Crystal record: TaNb (P4/nmm)

TaNb was built from Ta (Im-3m) by making a 4 + 4 superlattice of Ta and Nb (001) planes.

VASP relaxed the cell in PBE, with PBE PAW potentials (Nb_sv, Ta_pv), a 450 eV cutoff, Gaussian smearing of 0.1 eV. A copy was also relaxed with the machine-learned potential PET-OMat-S.

Computing times, on virtual CPUs of a shared server
Method | k-points | One run
PBE (VASP) | 11×11×3 | 2.4 min on 2 CPUs
SCAN (VASP) | 11×11×3 | 7.1 min on 6 CPUs
PET-OMat-S | n/a | under 1 s on 1 CPU
One run is the wall time to compute the 8-atom cell from scratch, at fixed geometry with those k-points, plus any analysis of its bands, orbitals and charges, which differs between methods.

The density of states is a broadened average over interpolated bands, and can be 20% or more from the value at the Fermi level itself. The k-mesh alone can make changes of about 3% in the density of states, so its trend here is hardly resolved.

Property | Method and value
Formation energy (eV/atom) | PBE gives −0.001, PET-OMat-S gives 0.000
Density of states within 0.4 eV of E_F (states/eV per atom) | PBE gives 1.36

At 0 K, PBE finds no imaginary vibration at the zone centre, though PET-OMat-S finds almost no stiffness against one strain.

The crystal is tetragonal (P4/nmm). Its primitive cell in POSCAR format:
TaNb
1.0
3.313 0 0
0 3.313 0
0 0 13.2591
Nb Ta
4 4
Direct
0 0 0.0008
0 0 0.2501
0.5 0.5 0.1249
0.5 0.5 0.3742
0 0 0.499
0 0 0.7501
0.5 0.5 0.6249
0.5 0.5 0.876